Relaxed structures: CdCoO2

In CdCoO2, every Cd atom was replaced by Mg or Sn. Each began in the structure of CdCoO2, and the atoms and the lattice relaxed within its symmetry.

MgCoO2 (Pmmm), spin-polarized, relaxed in PBE (VASP):
{"group": "Pmmm", "cell": {"a": 2.937, "b": 3.01, "c": 4.293}, "sites": [["Co", "1h", 0.5, 0.5, 0.5], ["Mg", "1a", 0, 0, 0], ["O", "1c", 0, 0, 0.5], ["O", "1f", 0.5, 0.5, 0]]}

MgCoO2 (Pmmm), held on the lattice of CdCoO2, spin-polarized, relaxed in PBE (VASP):
{"group": "Pmmm", "cell": {"a": 3.219, "b": 3.266, "c": 4.538}, "sites": [["Co", "1h", 0.5, 0.5, 0.5], ["Mg", "1a", 0, 0, 0], ["O", "1c", 0, 0, 0.5], ["O", "1f", 0.5, 0.5, 0]]}
